Relaxed structures: Ti3Pt2Pd3Si8

One point defect at a time was put into Ti3Pt2Pd3Si8: Si vacancy (next to 3 Pd, 2 Pt, 5 Si and 3 Ti); Pt-on-Pd antisite (6-fold site); Pt vacancy (11-fold site). The perfect cell has 32 atoms. Its lattice was held, and the atoms relaxed.

Ti3Pt2Pd3Si8 (Pm), relaxed in PBEsol:
{"group": "Pm", "cell": {"a": 5.062, "b": 8.254, "c": 5.442, "beta": 92.6}, "sites": [["Pd", "1a", 0.8278, 0, 0.8161], ["Pd", "2c", 0.4314, 0.2464, 0.6667], ["Pt", "1a", 0.4177, 0, 0.3113], ["Pt", "1b", 0.8965, 0.5, 0.853], ["Si", "1a", 0.3038, 0, 0.8678], ["Si", "1a", 0.9252, 0, 0.3285], ["Si", "1b", 0.1986, 0.5, 0.4893], ["Si", "1b", 0.4204, 0.5, 0.9251], ["Si", "2c", 0.651, 0.2312, 0.1089], ["Si", "2c", 0.9297, 0.2531, 0.5925], ["Ti", "1b", 0.687, 0.5, 0.3494], ["Ti", "2c", 0.1494, 0.2762, 0.1617]]}

A neutral Si vacancy (next to 3 Pd, 2 Pt, 5 Si and 3 Ti) in Ti3Pt2Pd3Si8 (Pm), 32-atom cell, relaxed in PBEsol:
31
Lattice="-4.917 0 -5.3433 5.2046 0 -5.536 0 -8.2544 0" pbc="T T T"
Pt 0.765 -4.082 -10.054
Pd 1.122 -8.233 -9.869
Si 0.567 -6.14 -8.638
Si 0.556 -2.036 -8.609
Si -0.805 -4.108 -8.055
Ti 1.785 -4.13 -7.401
Si 0.569 -8.183 -7.254
Pt -1.938 -8.239 -7.177
Pt 3.067 -8.223 -7.048
Ti -0.58 -5.938 -6.266
Ti -0.586 -2.305 -6.245
Si 1.965 -1.976 -6.064
Si -3.114 -1.863 -5.989
Si -3.09 -6.383 -5.948
Si 3.119 -4.144 -5.181
Si -2.017 -4.138 -4.927
Pd 1.008 -0.018 -4.771
Si -1.416 -8.243 -4.749
Si 3.614 -8.185 -4.69
Pt 0.741 -4.24 -4.634
Pd 2.881 -6.12 -3.702
Pd 2.963 -2.076 -3.694
Pd -2.118 -2.004 -3.584
Pd -2.081 -6.248 -3.511
Si 0.44 -6.275 -3.264
Si 0.427 -2.068 -3.324
Si -0.901 -4.178 -2.626
Ti 1.622 -4.13 -1.873
Si 0.393 -0.04 -1.78
Ti -0.692 -2.246 -0.91
Ti -0.675 -6.044 -0.823

A neutral Pt-on-Pd antisite (6-fold site) in Ti3Pt2Pd3Si8 (Pm), 32-atom cell, relaxed in PBEsol:
32
Lattice="-4.917 0 -5.3433 5.2046 0 -5.536 0 -8.2544 0" pbc="T T T"
Pt 0.785 -4.037 -10.101
Pd 1.091 -8.222 -9.911
Si 0.684 -6.123 -8.69
Si 0.518 -2.05 -8.666
Si -0.782 -4.139 -8.095
Ti 1.783 -4.14 -7.367
Pt 3.128 -8.252 -7.21
Si 0.556 -8.246 -7.231
Pt -1.925 0 -7.057
Ti -0.549 -5.959 -6.298
Ti -0.646 -2.298 -6.334
Si 1.871 -1.898 -6.087
Si 1.947 -6.373 -6.042
Si -3.113 -6.345 -5.954
Si -3.19 -1.923 -5.973
Si 3.069 -4.175 -5.089
Si -1.999 -4.16 -4.993
Si 3.623 -0.072 -4.811
Si -1.353 -0.072 -4.668
Pt 0.659 -4.028 -4.649
Pd 1.056 -8.213 -4.364
Pd 3.073 -6.255 -3.669
Pd 2.9 -2.09 -3.685
Pt -1.991 -6.261 -3.618
Pd -2.166 -2.069 -3.6
Si 0.5 -6.116 -3.251
Si 0.375 -2.046 -3.208
Si -0.936 -4.125 -2.649
Ti 1.633 -4.144 -1.93
Si 0.424 -8.237 -1.775
Ti -0.709 -5.969 -0.863
Ti -0.795 -2.282 -0.89

A neutral Pt vacancy (11-fold site) in Ti3Pt2Pd3Si8 (Pm), 32-atom cell, relaxed in PBEsol:
31
Lattice="-4.917 0 -5.3433 5.2046 0 -5.536 0 -8.2544 0" pbc="T T T"
Pd 0.966 0 -10.034
Si 0.619 -5.976 -8.92
Si 0.619 -2.278 -8.92
Si -0.758 -4.127 -7.905
Si 0.47 0 -7.536
Ti 1.73 -4.127 -7.357
Pt 3.125 0 -7.39
Pt -1.996 0 -6.971
Ti 4.462 -5.964 -6.328
Ti 4.462 -2.29 -6.328
Si 1.914 -6.461 -6.194
Ti -0.552 -6.122 -6.196
Ti -0.552 -2.132 -6.196
Si 1.914 -1.794 -6.194
Si -3.157 -6.253 -5.859
Si -3.157 -2.001 -5.859
Si 3.014 -4.127 -5.08
Si -1.948 -4.127 -5.036
Si 3.494 0 -4.937
Pt 0.612 -4.127 -4.609
Si -1.338 0 -4.508
Pd 1.115 0 -4.307
Pd 3.059 -6.143 -3.652
Pd 3.059 -2.112 -3.652
Pd -2.081 -6.104 -3.573
Pd -2.081 -2.15 -3.573
Si 0.49 -6.157 -3.179
Si 0.49 -2.097 -3.179
Si -0.918 -4.127 -2.555
Ti 1.666 -4.127 -1.914
Si 0.398 0 -1.767
